Relaxed structures: Cd2Zn2S3Se

In Cd2Zn2S3Se, every Zn atom was replaced by Be, Mg or Hg. Each began in the structure of Cd2Zn2S3Se, and the atoms and the lattice relaxed within its symmetry.

Cd2Hg2S3Se (Pmm2), relaxed in LDA (VASP):
{"group": "Pmm2", "cell": {"a": 4.149, "b": 4.155, "c": 11.716}, "sites": [["Cd", "1a", 0, 0, 0.4981], ["Cd", "1d", 0.5, 0.5, 0.7389], ["Hg", "1a", 0, 0, 0.0083], ["Hg", "1d", 0.5, 0.5, 0.255], ["S", "1b", 0, 0.5, 0.1314], ["S", "1b", 0, 0.5, 0.6183], ["S", "1c", 0.5, 0, 0.3782], ["Se", "1c", 0.5, 0, 0.8718]]}
